Relaxed structures: Sr2CuO2ClBr

Films of Sr2CuO2ClBr with (100) faces were cut to different thicknesses. Each has the bulk's composition, and bare surfaces. The in-plane lattice was held at the bulk's, and all atoms relaxed.

The (100) surface of Sr2CuO2ClBr (I4mm), 3.9 Å film, relaxed in r2SCAN:
14
Lattice="16.8777 0 0 0 3.9603 0 0 0 14.9652" pbc="T T F"
Br 1.163 1.98 4.77
Cu 15.426 1.98 5.347
O 15.248 0 5.381
Sr 0.303 0 6.847
Cl 11.561 1.98 6.974
Sr 13.749 0 7.172
O 15.379 1.98 7.3
O 6.94 0 7.665
Sr 5.31 1.98 7.794
Cl 3.122 0 7.991
Sr 8.742 1.98 8.119
Cu 6.988 0 9.618
O 6.81 1.98 9.584
Br 9.602 0 10.195

The (100) surface of Sr2CuO2ClBr (I4mm), 3.9 Å film, relaxed in PBEsol:
14
Lattice="16.5494 0 0 0 3.9309 0 0 0 14.9652" pbc="T T F"
Br 1.135 1.965 4.75
Cu 15.164 1.965 5.324
O 14.961 0 5.359
Sr 0.304 0 6.842
Cl 11.309 1.965 6.946
Sr 13.468 0 7.128
O 15.073 1.965 7.283
O 6.798 0 7.683
Sr 5.193 1.965 7.837
Cl 3.034 0 8.02
Sr 8.578 1.965 8.123
Cu 6.89 0 9.641
O 6.686 1.965 9.606
Br 9.41 0 10.215

The (100) surface of Sr2CuO2ClBr (I4mm), 5.9 Å film, relaxed in r2SCAN:
21
Lattice="16.8777 0 0 0 3.9603 0 0 0 16.9305" pbc="T T F"
O 6.833 0 6.439
Br 1.917 1.98 6.396
Cl 11.739 1.98 6.489
O 15.138 0 6.604
Sr 5.08 1.98 6.603
Sr 8.533 1.98 6.56
Cu 15.12 1.98 6.592
Sr 0.057 0 8.465
Cl 4.078 0 8.465
Cu 6.841 0 8.465
Br 9.751 0 8.465
Sr 13.289 0 8.465
O 6.836 1.98 8.465
O 15.163 1.98 8.465
O 15.138 0 10.326
Sr 5.08 1.98 10.328
Cu 15.12 1.98 10.339
Sr 8.533 1.98 10.37
Cl 11.739 1.98 10.441
O 6.833 0 10.491
Br 1.917 1.98 10.535

The (100) surface of Sr2CuO2ClBr (I4mm), 5.9 Å film, relaxed in PBEsol:
21
Lattice="16.5494 0 0 0 3.9309 0 0 0 16.9305" pbc="T T F"
O 6.698 0 6.445
Br 1.839 1.965 6.427
Cl 11.503 1.965 6.507
O 14.852 0 6.594
Sr 4.976 1.965 6.627
Sr 8.385 1.965 6.578
Cu 14.843 1.965 6.59
Sr 0.091 0 8.465
Cl 3.956 0 8.465
Cu 6.713 0 8.465
Br 9.591 0 8.465
Sr 13.029 0 8.465
O 6.703 1.965 8.465
O 14.869 1.965 8.465
O 14.852 0 10.337
Sr 4.976 1.965 10.303
Cu 14.843 1.965 10.341
Sr 8.385 1.965 10.352
Cl 11.503 1.965 10.424
O 6.698 0 10.486
Br 1.839 1.965 10.503

The (100) surface of Sr2CuO2ClBr (I4mm), 7.9 Å film, relaxed in r2SCAN:
28
Lattice="16.8777 0 0 0 3.9603 0 0 0 18.8957" pbc="T T F"
O 15.082 0 5.91
Cu 15.089 1.98 5.918
Br 2.143 1.98 6.124
Cl 11.467 1.98 6.395
O 6.85 0 7.112
Sr 5.136 1.98 7.223
Sr 8.529 1.98 7.248
Sr 0.033 0 7.58
Sr 13.374 0 7.7
O 15.194 1.98 7.871
Cl 4.049 0 9.016
Cu 6.816 0 9.113
O 6.815 1.98 9.093
Br 9.766 0 9.151
Br 1.327 1.98 9.744
O 15.254 0 9.803
Cu 15.255 1.98 9.782
Cl 12.488 1.98 9.88
O 6.755 0 11.025
Sr 4.936 1.98 11.196
Sr 8.472 1.98 11.316
Sr 0.09 0 11.647
Sr 13.575 0 11.673
O 15.289 1.98 11.784
Cl 3.028 0 12.501
Br 10.582 0 12.772
Cu 6.65 0 12.977
O 6.644 1.98 12.986

The (100) surface of Sr2CuO2ClBr (I4mm), 7.9 Å film, relaxed in PBEsol:
28
Lattice="16.5494 0 0 0 3.9309 0 0 0 18.8957" pbc="T T F"
O 14.784 0 5.907
Cu 14.792 1.965 5.938
Br 2.085 1.965 6.155
Cl 11.253 1.965 6.426
O 6.72 0 7.104
Sr 5.026 1.965 7.234
Sr 8.377 1.965 7.257
Sr 0.04 0 7.611
Sr 13.106 0 7.733
O 14.897 1.965 7.888
Cl 3.953 0 9.01
Cu 6.689 0 9.098
Br 9.597 0 9.149
O 6.684 1.965 9.089
Br 1.322 1.965 9.747
O 14.959 0 9.806
Cu 14.963 1.965 9.798
Cl 12.228 1.965 9.885
O 6.623 0 11.008
Sr 4.831 1.965 11.162
Sr 8.315 1.965 11.285
Sr 0.102 0 11.639
Sr 13.3 0 11.662
O 14.995 1.965 11.792
Cl 2.978 0 12.47
Br 10.36 0 12.74
Cu 6.518 0 12.957
O 6.51 1.965 12.989

The (100) surface of Sr2CuO2ClBr (I4mm), 9.8 Å film, relaxed in r2SCAN:
35
Lattice="16.8777 0 0 0 3.9603 0 0 0 20.861" pbc="T T F"
Br 1.82 1.98 6.173
O 6.581 0 6.382
Cl 12.534 1.98 6.508
O 15.252 0 6.616
Sr 4.819 1.98 6.63
Sr 8.152 1.98 6.576
Cu 15.05 1.98 6.598
Sr 0.166 0 8.232
Br 9.761 0 8.307
Cu 6.638 0 8.438
O 6.644 1.98 8.442
Cl 3.837 0 8.519
Sr 13.575 0 8.453
O 15.411 1.98 8.522
O 6.727 0 10.43
O 15.302 0 10.43
Br 1.54 1.98 10.43
Sr 4.979 1.98 10.43
Sr 8.347 1.98 10.43
Cl 12.293 1.98 10.43
Cu 15.416 1.98 10.43
Cl 3.837 0 12.342
O 15.411 1.98 12.338
Cu 6.638 0 12.423
Sr 13.575 0 12.408
O 6.644 1.98 12.419
Sr 0.166 0 12.629
Br 9.761 0 12.554
O 15.252 0 14.245
Sr 4.819 1.98 14.231
Sr 8.152 1.98 14.285
Cu 15.05 1.98 14.263
Cl 12.534 1.98 14.353
O 6.581 0 14.479
Br 1.82 1.98 14.688

The (100) surface of Sr2CuO2ClBr (I4mm), 9.8 Å film, relaxed in PBEsol:
35
Lattice="16.5494 0 0 0 3.9309 0 0 0 20.861" pbc="T T F"
Br 1.767 1.965 6.216
O 6.475 0 6.4
Cl 12.276 1.965 6.512
O 14.93 0 6.625
Sr 8.032 1.965 6.605
Cu 14.698 1.965 6.599
Sr 4.732 1.965 6.668
Sr 0.162 0 8.24
Br 9.619 0 8.318
Cu 6.535 0 8.446
Cl 3.75 0 8.536
Sr 13.289 0 8.481
O 6.539 1.965 8.457
O 15.092 1.965 8.53
O 6.625 0 10.43
O 14.975 0 10.43
Br 1.511 1.965 10.43
Sr 4.891 1.965 10.43
Sr 8.233 1.965 10.43
Cl 11.996 1.965 10.43
Cu 15.124 1.965 10.43
Cl 3.75 0 12.325
O 15.092 1.965 12.331
Cu 6.535 0 12.415
Sr 13.289 0 12.38
O 6.539 1.965 12.404
Br 9.619 0 12.543
Sr 0.162 0 12.621
O 14.93 0 14.236
Sr 4.732 1.965 14.193
Sr 8.032 1.965 14.256
Cl 12.276 1.965 14.349
Cu 14.698 1.965 14.262
O 6.475 0 14.461
Br 1.767 1.965 14.645
